Relaxed structures: TaNbSi

In TaNbSi, one Ta atom in 12 was replaced by Zr or Mo. All runs used one cell of 36 atoms, in which the atoms and the lattice relaxed.

TaNbSi (Fmmm), relaxed in PBEsol:
{"group": "Fmmm", "cell": {"a": 5.068, "b": 8.678, "c": 8.679}, "sites": [["Nb", "8i", 0, 0, 0.337], ["Si", "8f", 0.25, 0.25, 0.25], ["Ta", "8h", 0, 0.163, 0]]}

TaNbSi (Fmmm), relaxed in HSE06:
{"group": "Fmmm", "cell": {"a": 5.065, "b": 8.725, "c": 8.727}, "sites": [["Nb", "8i", 0, 0, 0.3353], ["Si", "8f", 0.25, 0.25, 0.25], ["Ta", "8h", 0, 0.1643, 0]]}

Zr substituting for Ta in TaNbSi (Fmmm), 1 in 12, relaxed in r2SCAN:
{"group": "Amm2", "cell": {"a": 8.77, "b": 15.261, "c": 8.754}, "sites": [["Nb", "4c", 0.1612, 0, 0.1667], ["Nb", "4c", 0.3357, 0, 0.6662], ["Nb", "8f", 0.1627, 0.167, 0.6662], ["Nb", "8f", 0.3353, 0.1673, 0.1666], ["Si", "8f", 0.2478, 0.0843, 0.9159], ["Si", "8f", 0.2494, 0.0835, 0.4165], ["Si", "8f", 0.2497, 0.2499, 0.4164], ["Ta", "2a", 0, 0, 0.5028], ["Ta", "2a", 0, 0, 0.8292], ["Ta", "2b", 0.5, 0, 0.3375], ["Ta", "4d", 0, 0.1667, 0.3296], ["Ta", "4d", 0, 0.1673, 0.0023], ["Ta", "4e", 0.5, 0.1671, 0.5031], ["Ta", "4e", 0.5, 0.1676, 0.8293], ["Zr", "2b", 0.5, 0, 0.0095]]}

Zr substituting for Ta in TaNbSi (Fmmm), 1 in 12, relaxed in PBEsol:
{"group": "Amm2", "cell": {"a": 8.714, "b": 15.229, "c": 8.687}, "sites": [["Nb", "4c", 0.1604, 0, 0.1667], ["Nb", "4c", 0.3364, 0, 0.6662], ["Nb", "8f", 0.1622, 0.167, 0.6662], ["Nb", "8f", 0.336, 0.1674, 0.1666], ["Si", "8f", 0.2479, 0.0842, 0.916], ["Si", "8f", 0.2494, 0.0835, 0.4164], ["Si", "8f", 0.2497, 0.2499, 0.4164], ["Ta", "2a", 0, 0, 0.5032], ["Ta", "2a", 0, 0, 0.8284], ["Ta", "2b", 0.5, 0, 0.3367], ["Ta", "4d", 0, 0.1667, 0.3292], ["Ta", "4d", 0, 0.1673, 0.003], ["Ta", "4e", 0.5, 0.1671, 0.5036], ["Ta", "4e", 0.5, 0.1673, 0.8289], ["Zr", "2b", 0.5, 0, 0.01]]}

Zr substituting for Ta in TaNbSi (Fmmm), 1 in 12, relaxed in HSE06:
{"group": "Amm2", "cell": {"a": 8.763, "b": 15.222, "c": 8.736}, "sites": [["Nb", "4c", 0.1623, 0, 0.8334], ["Nb", "4c", 0.3347, 0, 0.3328], ["Nb", "8f", 0.1637, 0.1671, 0.333], ["Nb", "8f", 0.3344, 0.1672, 0.8332], ["Si", "8f", 0.2481, 0.0842, 0.5827], ["Si", "8f", 0.2494, 0.0835, 0.0832], ["Si", "8f", 0.2497, 0.2499, 0.0831], ["Ta", "2a", 0, 0, 0.1689], ["Ta", "2a", 0, 0, 0.4969], ["Ta", "2b", 0.5, 0, 0.0046], ["Ta", "4d", 0, 0.1666, 0.9968], ["Ta", "4d", 0, 0.1673, 0.668], ["Ta", "4e", 0.5, 0.1671, 0.1692], ["Ta", "4e", 0.5, 0.1676, 0.4966], ["Zr", "2b", 0.5, 0, 0.6752]]}

Mo substituting for Ta in TaNbSi (Fmmm), 1 in 12, relaxed in r2SCAN:
{"group": "Amm2", "cell": {"a": 8.71, "b": 15.229, "c": 8.733}, "sites": [["Mo", "2b", 0.5, 0, 0.3373], ["Nb", "4c", 0.1633, 0, 0.1661], ["Nb", "4c", 0.3366, 0, 0.6674], ["Nb", "8f", 0.1641, 0.1663, 0.666], ["Nb", "8f", 0.3364, 0.1673, 0.1657], ["Si", "8f", 0.25, 0.2499, 0.4159], ["Si", "8f", 0.2505, 0.0832, 0.917], ["Si", "8f", 0.2522, 0.0826, 0.4156], ["Ta", "2a", 0, 0, 0.5014], ["Ta", "2a", 0, 0, 0.8294], ["Ta", "2b", 0.5, 0, 0.0121], ["Ta", "4d", 0, 0.1664, 0.3298], ["Ta", "4d", 0, 0.1667, 0.0027], ["Ta", "4e", 0.5, 0.1659, 0.8308], ["Ta", "4e", 0.5, 0.167, 0.5028]]}

Mo substituting for Ta in TaNbSi (Fmmm), 1 in 12, relaxed in PBEsol:
{"group": "Amm2", "cell": {"a": 8.654, "b": 15.201, "c": 8.668}, "sites": [["Mo", "2b", 0.5, 0, 0.3367], ["Nb", "4c", 0.1628, 0, 0.1661], ["Nb", "4c", 0.3374, 0, 0.6673], ["Nb", "8f", 0.1634, 0.1663, 0.666], ["Nb", "8f", 0.3371, 0.1671, 0.1658], ["Si", "8f", 0.25, 0.25, 0.4159], ["Si", "8f", 0.2506, 0.0832, 0.9169], ["Si", "8f", 0.2524, 0.0826, 0.4156], ["Ta", "2a", 0, 0, 0.5018], ["Ta", "2a", 0, 0, 0.8287], ["Ta", "2b", 0.5, 0, 0.013], ["Ta", "4d", 0, 0.1664, 0.3292], ["Ta", "4d", 0, 0.1667, 0.0033], ["Ta", "4e", 0.5, 0.166, 0.8302], ["Ta", "4e", 0.5, 0.1671, 0.5035]]}

Mo substituting for Ta in TaNbSi (Fmmm), 1 in 12, relaxed in HSE06:
{"group": "Amm2", "cell": {"a": 8.704, "b": 15.19, "c": 8.711}, "sites": [["Mo", "2b", 0.5, 0, 0.3387], ["Nb", "4c", 0.1643, 0, 0.1661], ["Nb", "4c", 0.3356, 0, 0.6675], ["Nb", "8f", 0.1651, 0.1663, 0.666], ["Nb", "8f", 0.3355, 0.1676, 0.1654], ["Si", "8f", 0.2499, 0.2499, 0.4157], ["Si", "8f", 0.2506, 0.0831, 0.9171], ["Si", "8f", 0.2524, 0.0825, 0.4155], ["Ta", "2a", 0, 0, 0.5007], ["Ta", "2a", 0, 0, 0.8302], ["Ta", "2b", 0.5, 0, 0.0131], ["Ta", "4d", 0, 0.1663, 0.3303], ["Ta", "4d", 0, 0.1667, 0.0018], ["Ta", "4e", 0.5, 0.1658, 0.8317], ["Ta", "4e", 0.5, 0.1667, 0.5017]]}
